Relaxed structures: TiCu2Ge

The amount of Si in TiCu2Ge was varied, by putting it in place of one Ge atom in cells of 32 and 16 atoms. In each cell the atoms and the lattice relaxed.

TiCu2Ge (P4/mmm), relaxed in PBEsol:
{"group": "P4/mmm", "cell": {"a": 3.677, "c": 3.946}, "sites": [["Cu", "2e", 0, 0.5, 0.5], ["Ge", "1c", 0.5, 0.5, 0], ["Ti", "1a", 0, 0, 0]]}

TiCu2Ge (P4/mmm), relaxed in r2SCAN+D3(BJ)-ATM+SOC:
{"group": "P4/mmm", "cell": {"a": 3.676, "c": 3.975}, "sites": [["Cu", "2e", 0, 0.5, 0.5], ["Ge", "1c", 0.5, 0.5, 0], ["Ti", "1a", 0, 0, 0]]}

TiCu2Ge (P4/mmm), relaxed in HSE06:
{"group": "P4/mmm", "cell": {"a": 3.645, "c": 4.188}, "sites": [["Cu", "2e", 0, 0.5, 0.5], ["Ge", "1c", 0.5, 0.5, 0], ["Ti", "1a", 0, 0, 0]]}

TiCu2Ge (P4/mmm), relaxed in HISS:
{"group": "P4/mmm", "cell": {"a": 3.62, "c": 4.215}, "sites": [["Cu", "2e", 0, 0.5, 0.5], ["Ge", "1c", 0.5, 0.5, 0], ["Ti", "1a", 0, 0, 0]]}

Si substituting for Ge in TiCu2Ge (P4/mmm), 12.5% Si, relaxed in r2SCAN:
{"group": "I4/mmm", "cell": {"a": 10.416, "c": 7.977}, "sites": [["Cu", "16k", 0.1254, 0.3746, 0.25], ["Cu", "16m", 0.1234, 0.1234, 0.2465], ["Ge", "2b", 0, 0, 0.5], ["Ge", "4c", 0, 0.5, 0], ["Ge", "8h", 0.2496, 0.2496, 0.5], ["Si", "2a", 0, 0, 0], ["Ti", "8i", 0, 0.249, 0], ["Ti", "8j", 0, 0.2494, 0.5]]}

Si substituting for Ge in TiCu2Ge (P4/mmm), 12.5% Si, relaxed in PBEsol:
{"group": "I4/mmm", "cell": {"a": 10.393, "c": 7.863}, "sites": [["Cu", "16k", 0.1253, 0.3747, 0.25], ["Cu", "16m", 0.1235, 0.1235, 0.2469], ["Ge", "2b", 0, 0, 0.5], ["Ge", "4c", 0, 0.5, 0], ["Ge", "8h", 0.2496, 0.2496, 0.5], ["Si", "2a", 0, 0, 0], ["Ti", "8i", 0, 0.2491, 0], ["Ti", "8j", 0, 0.2495, 0.5]]}

Si substituting for Ge in TiCu2Ge (P4/mmm), 12.5% Si, relaxed in r2SCAN+D3(BJ)-ATM+SOC:
{"group": "I4/mmm", "cell": {"a": 10.382, "c": 7.932}, "sites": [["Cu", "16k", 0.1254, 0.3746, 0.25], ["Cu", "16m", 0.1234, 0.1234, 0.2466], ["Ge", "2b", 0, 0, 0.5], ["Ge", "4c", 0, 0.5, 0], ["Ge", "8h", 0.2496, 0.2496, 0.5], ["Si", "2a", 0, 0, 0], ["Ti", "8i", 0, 0.249, 0], ["Ti", "8j", 0, 0.2495, 0.5]]}

Si substituting for Ge in TiCu2Ge (P4/mmm), 12.5% Si, relaxed in HSE06:
{"group": "I4/mmm", "cell": {"a": 10.297, "c": 8.349}, "sites": [["Cu", "16k", 0.1253, 0.3747, 0.25], ["Cu", "16m", 0.1239, 0.1239, 0.2472], ["Ge", "2b", 0, 0, 0.5], ["Ge", "4c", 0, 0.5, 0], ["Ge", "8h", 0.2498, 0.2498, 0.5], ["Si", "2a", 0, 0, 0], ["Ti", "8i", 0, 0.2488, 0], ["Ti", "8j", 0, 0.2497, 0.5]]}

Si substituting for Ge in TiCu2Ge (P4/mmm), 12.5% Si, relaxed in HISS:
{"group": "I4/mmm", "cell": {"a": 10.218, "c": 8.424}, "sites": [["Cu", "16k", 0.1253, 0.3747, 0.25], ["Cu", "16m", 0.124, 0.124, 0.2473], ["Ge", "2b", 0, 0, 0.5], ["Ge", "4c", 0, 0.5, 0], ["Ge", "8h", 0.2498, 0.2498, 0.5], ["Si", "2a", 0, 0, 0], ["Ti", "8i", 0, 0.2486, 0], ["Ti", "8j", 0, 0.2496, 0.5]]}

Si substituting for Ge in TiCu2Ge (P4/mmm), 25% Si, relaxed in r2SCAN:
{"group": "I4/mmm", "cell": {"a": 7.35, "c": 7.968}, "sites": [["Cu", "16n", 0, 0.2475, 0.2532], ["Ge", "2a", 0, 0, 0], ["Ge", "4c", 0, 0.5, 0], ["Si", "2b", 0, 0, 0.5], ["Ti", "8h", 0.2494, 0.2494, 0.5]]}

Si substituting for Ge in TiCu2Ge (P4/mmm), 25% Si, relaxed in PBEsol:
{"group": "I4/mmm", "cell": {"a": 7.337, "c": 7.849}, "sites": [["Cu", "16n", 0, 0.2477, 0.2528], ["Ge", "2a", 0, 0, 0], ["Ge", "4c", 0, 0.5, 0], ["Si", "2b", 0, 0, 0.5], ["Ti", "8h", 0.2494, 0.2494, 0.5]]}

Si substituting for Ge in TiCu2Ge (P4/mmm), 25% Si, relaxed in r2SCAN+D3(BJ)-ATM+SOC:
{"group": "I4/mmm", "cell": {"a": 7.33, "c": 7.914}, "sites": [["Cu", "16n", 0, 0.2475, 0.2531], ["Ge", "2a", 0, 0, 0], ["Ge", "4c", 0, 0.5, 0], ["Si", "2b", 0, 0, 0.5], ["Ti", "8h", 0.2494, 0.2494, 0.5]]}

Si substituting for Ge in TiCu2Ge (P4/mmm), 25% Si, relaxed in HSE06:
{"group": "I4/mmm", "cell": {"a": 7.274, "c": 8.319}, "sites": [["Cu", "16n", 0, 0.2483, 0.2522], ["Ge", "2a", 0, 0, 0], ["Ge", "4c", 0, 0.5, 0], ["Si", "2b", 0, 0, 0.5], ["Ti", "8h", 0.2488, 0.2488, 0.5]]}

Si substituting for Ge in TiCu2Ge (P4/mmm), 25% Si, relaxed in HISS:
{"group": "I4/mmm", "cell": {"a": 7.219, "c": 8.391}, "sites": [["Cu", "16n", 0, 0.2485, 0.2522], ["Ge", "2a", 0, 0, 0], ["Ge", "4c", 0, 0.5, 0], ["Si", "2b", 0, 0, 0.5], ["Ti", "8h", 0.2489, 0.2489, 0.5]]}
